Relaxed structures: Pb2BO3Br

In Pb2BO3Br, a fraction x of the Pb atoms was replaced by Ba. Every composition used one cell of 7 atoms with 2 of these sites, and the atoms and the lattice relaxed.

Pb2BO3Br (P321), relaxed in r2SCAN (our DFT code):
{"group": "P321", "cell": {"a": 4.99, "c": 6.789}, "sites": [["B", "1a", 0, 0, 0], ["Br", "1b", 0, 0, 0.5], ["O", "3e", 0, 0.7238, 0], ["Pb", "2d", "1/3", "2/3", 0.2101]]}

Pb2BO3Br (P321), relaxed in LDA (our DFT code):
{"group": "P321", "cell": {"a": 4.923, "c": 6.449}, "sites": [["B", "1a", 0, 0, 0], ["Br", "1b", 0, 0, 0.5], ["O", "3e", 0, 0.7213, 0], ["Pb", "2d", "1/3", "2/3", 0.2195]]}

Pb2BO3Br (P321), relaxed in optB88-vdW (SIESTA):
{"group": "P321", "cell": {"a": 5.022, "c": 6.666}, "sites": [["B", "1a", 0, 0, 0], ["Br", "1b", 0, 0, 0.5], ["O", "3e", 0, 0.7223, 0], ["Pb", "2d", "1/3", "2/3", 0.2201]]}

BaPbBO3Br (P3), relaxed in PBEsol (VASP):
{"group": "P3", "cell": {"a": 5.101, "c": 6.918}, "sites": [["B", "1a", 0, 0, 0.9924], ["Ba", "1b", "1/3", "2/3", 0.2273], ["Br", "1a", 0, 0, 0.4844], ["O", "3d", 0.2844, 0.2556, 0.9981], ["Pb", "1c", "2/3", "1/3", 0.8017]]}

BaPbBO3Br (P3), relaxed in LDA (our DFT code):
{"group": "P3", "cell": {"a": 5.042, "c": 6.704}, "sites": [["B", "1a", 0, 0, 0.9915], ["Ba", "1b", "1/3", "2/3", 0.231], ["Br", "1a", 0, 0, 0.4896], ["O", "3d", 0.286, 0.2549, 0.9976], ["Pb", "1c", "2/3", "1/3", 0.7951]]}

BaPbBO3Br (P3), relaxed in optB88-vdW (SIESTA):
{"group": "P3", "cell": {"a": 5.121, "c": 6.878}, "sites": [["B", "1a", 0, 0, 0.991], ["Ba", "1b", "1/3", "2/3", 0.232], ["Br", "1a", 0, 0, 0.4916], ["O", "3d", 0.2831, 0.2592, 0.9974], ["Pb", "1c", "2/3", "1/3", 0.7932]]}

Ba2BO3Br (P321), unstable to distortion according to a learned potential, relaxed in r2SCAN (our DFT code):
{"group": "P321", "cell": {"a": 5.263, "c": 7.308}, "sites": [["B", "1a", 0, 0, 0], ["Ba", "2d", "1/3", "2/3", 0.2072], ["Br", "1b", 0, 0, 0.5], ["O", "3e", 0, 0.7383, 0]]}

Ba2BO3Br (P321), unstable to distortion according to a learned potential, relaxed in LDA (our DFT code):
{"group": "P321", "cell": {"a": 5.159, "c": 6.941}, "sites": [["B", "1a", 0, 0, 0], ["Ba", "2d", "1/3", "2/3", 0.2161], ["Br", "1b", 0, 0, 0.5], ["O", "3e", 0, 0.7343, 0]]}

Ba2BO3Br (P321), unstable to distortion according to a learned potential, relaxed in optB88-vdW (SIESTA):
{"group": "P321", "cell": {"a": 5.209, "c": 7.095}, "sites": [["B", "1a", 0, 0, 0], ["Ba", "2d", "1/3", "2/3", 0.2181], ["Br", "1b", 0, 0, 0.5], ["O", "3e", 0, 0.7329, 0]]}
